Monoclinic LaNd3Cr4O12 from first principles

The starting structure is Materials Project mp-1222944.

Method
VASP relaxed the atoms and the lattice in PBE+U, with PBE PAW potentials (O, Cr_pv, La, Nd_3), a 520 eV cutoff, Gaussian smearing of 0.05 eV, U = 3.7 eV on Cr d and 4×3×4 k-points along the computed cell's own vectors. r2SCAN was run once at that geometry, with no U, from the same starting spins. Its potential for Cr has the 3p shell in the core. The spins are collinear and spin–orbit coupling is left out, so no moment has an orbital part. An atom's moment is the part within a sphere round it, so the atoms' moments needn't add up to the cell's. In a test, such moments on V to Ni lay typically 0.2 to 0.4 μB from measured ordered moments. In a test, a search of spin orders like the one below ended with antiparallel spins for three in four known antiferromagnets, and with parallel ones for seven in eight ferromagnets.

Computing times, on virtual CPUs of a shared Intel Xeon server
Method | k-points | Work | Runs | Total CPU time
PBE+U (VASP) | 4×3×4 | 1 cell of 20 atoms, relaxed | 6 | 2.3 h
r2SCAN (VASP) | 4×3×4 | 1 cell of 20 atoms, fixed geometry | 1 | 60 min
A total includes any relaxation, mostly from another method's geometry, and further runs for band edges, spin states, other properties or references, whose cells and meshes can differ.

The 4f electrons of Nd are frozen in the core, as in Nd³⁺, so no computed moment includes theirs. By Hund's rules the free ion has 3.27 μB, from spin and orbit together, and a crystal's field can lower that. The PBE+U formation energy is against the pure elements, each relaxed by the same method but with no U on Cr. It includes the fitted corrections of Wang et al. (2021) that the Materials Project uses: −0.687 eV for each O and −1.999 eV for each Cr. In a test on known compounds, such values lay typically 0.05 eV per atom from measured enthalpies, and over 0.18 in one case of ten. It doesn't show whether the crystal is stable against other compounds.

Results
Property | Method and value
Net spin moment of the 20-atom cell, without the 4f electrons of Nd | PBE+U gives 0.00 μB, r2SCAN gives 0.00 μB
Formation energy | PBE+U gives −3.160 eV/atom
Volume | PBE+U gives 12.07 Å³ per atom

In PBE+U the state given has antiparallel spins that cancel, and a gap at the computed k-points. Its spins started with sizes of 4 μB on Cr. The crystal was first relaxed from a start with parallel spins, and two other patterns of signs were then tried at that geometry. The lower lay 26 meV per atom of Cr below the first state, so it was relaxed in its turn and is the one given. The first had parallel spins, with a net moment of 12.00 μB for this cell. An order that wasn't tried may lie lower. The relaxation kept the symmetry of the atoms and their starting spins. Any distortions of under 0.02 Å were then averaged out.

Structure
The crystal is monoclinic (Pm). Its 20-atom cell in fractional coordinates:
a, b, c = 5.495, 7.825, 5.616 Å; α, β, γ = 90°, 90.04°, 90°
O 0.5882 0.5 0.0189
O 0.9202 0.5 0.5244
O 0.4117 0 0.9763
O 0.0891 0 0.475
O 0.2043 0.2946 0.2057
O 0.2905 0.7062 0.7106
O 0.7912 0.7975 0.7904
O 0.7076 0.2018 0.2914
O 0.7912 0.2025 0.7904
O 0.7076 0.7982 0.2914
O 0.2043 0.7054 0.2057
O 0.2905 0.2938 0.7106
Cr 0.0004 0.2488 0.4996
Cr 0.4995 0.7509 0.0007
Cr 0.0004 0.7512 0.4996
Cr 0.4995 0.2491 0.0007
La 0.4906 0.5 0.457
Nd 0.0124 0.5 0.9506
Nd 0.5127 0 0.5513
Nd 0.9882 0 0.0497

Spin moments in μB, without the 4f electrons of Nd, in the same order of atoms:
PBE+U: 0.00 0.00 0.00 0.00 0.00 0.00 0.00 0.00 0.00 0.00 0.00 0.00 2.88 2.88 −2.88 −2.88 0.00 0.00 0.00 0.00
r2SCAN: 0.00 0.00 0.00 0.00 0.00 0.00 0.00 0.00 0.00 0.00 0.00 0.00 2.79 2.79 −2.79 −2.79 0.00 0.00 0.00 0.00